Relaxed structures: In3Ga3As5Sb

One point defect at a time was put into In3Ga3As5Sb: Ga vacancy (site 1 of 3); Ga vacancy (site 2 of 3). The perfect cell has 36 atoms. Its lattice was held, and the atoms relaxed.

A neutral Ga vacancy (site 1 of 3) in In3Ga3As5Sb (P3m1), 36-atom cell, spin-polarized, relaxed in r2SCAN:
{"group": "P31m", "cell": {"a": 7.301, "c": 20.806}, "sites": [["As", "1a", 0, 0, 0.1457], ["As", "1a", 0, 0, 0.6636], ["As", "2b", "1/3", "2/3", 0.1596], ["As", "2b", "1/3", "2/3", 0.6638], ["As", "3c", 0, 0.3326, 0.8369], ["As", "3c", 0, 0.6656, 0.0113], ["As", "3c", 0, 0.6661, 0.5092], ["Ga", "1a", 0, 0, 0.5457], ["Ga", "2b", "1/3", "2/3", 0.0397], ["Ga", "2b", "1/3", "2/3", 0.546], ["Ga", "3c", 0, 0.3248, 0.1894], ["In", "3c", 0, 0.3333, 0.7105], ["In", "3c", 0, 0.6666, 0.3824], ["In", "3c", 0, 0.6672, 0.8852], ["Sb", "3c", 0, 0.3317, 0.3198]]}

A neutral Ga vacancy (site 1 of 3) in In3Ga3As5Sb (P3m1), 36-atom cell, spin-polarized, relaxed in PBEsol:
{"group": "P31m", "cell": {"a": 7.278, "c": 20.731}, "sites": [["As", "1a", 0, 0, 0.1396], ["As", "1a", 0, 0, 0.6638], ["As", "2b", "1/3", "2/3", 0.1603], ["As", "2b", "1/3", "2/3", 0.664], ["As", "3c", 0, 0.3327, 0.8381], ["As", "3c", 0, 0.666, 0.509], ["As", "3c", 0, 0.6734, 0.0136], ["Ga", "1a", 0, 0, 0.5447], ["Ga", "2b", "1/3", "2/3", 0.0401], ["Ga", "2b", "1/3", "2/3", 0.5451], ["Ga", "3c", 0, 0.3216, 0.1879], ["In", "3c", 0, 0.3335, 0.7111], ["In", "3c", 0, 0.6665, 0.382], ["In", "3c", 0, 0.6672, 0.8869], ["Sb", "3c", 0, 0.3313, 0.3184]]}

A neutral Ga vacancy (site 2 of 3) in In3Ga3As5Sb (P3m1), 36-atom cell, spin-polarized, relaxed in r2SCAN:
{"group": "P31m", "cell": {"a": 7.301, "c": 20.806}, "sites": [["As", "1a", 0, 0, 0.8362], ["As", "2b", "1/3", "2/3", 0.8373], ["As", "3c", 0, 0.3314, 0.5089], ["As", "3c", 0, 0.3336, 0.0108], ["As", "3c", 0, 0.6578, 0.1649], ["As", "3c", 0, 0.665, 0.6641], ["Ga", "2b", "1/3", "2/3", 0.2079], ["Ga", "3c", 0, 0.668, 0.0454], ["Ga", "3c", 0, 0.6692, 0.5455], ["In", "1a", 0, 0, 0.7083], ["In", "2b", "1/3", "2/3", 0.7099], ["In", "3c", 0, 0.2568, 0.3814], ["In", "3c", 0, 0.3326, 0.8825], ["Sb", "1a", 0, 0, 0.2187], ["Sb", "2b", "1/3", "2/3", 0.3354]]}

A neutral Ga vacancy (site 2 of 3) in In3Ga3As5Sb (P3m1), 36-atom cell, spin-polarized, relaxed in PBEsol:
{"group": "P31m", "cell": {"a": 7.278, "c": 20.731}, "sites": [["As", "1a", 0, 0, 0.8362], ["As", "2b", "1/3", "2/3", 0.8374], ["As", "3c", 0, 0.3315, 0.5078], ["As", "3c", 0, 0.3342, 0.0115], ["As", "3c", 0, 0.6586, 0.1657], ["As", "3c", 0, 0.6648, 0.6636], ["Ga", "2b", "1/3", "2/3", 0.2081], ["Ga", "3c", 0, 0.6687, 0.0458], ["Ga", "3c", 0, 0.6695, 0.5445], ["In", "1a", 0, 0, 0.7081], ["In", "2b", "1/3", "2/3", 0.71], ["In", "3c", 0, 0.2549, 0.3803], ["In", "3c", 0, 0.3325, 0.883], ["Sb", "1a", 0, 0, 0.2216], ["Sb", "2b", "1/3", "2/3", 0.3356]]}
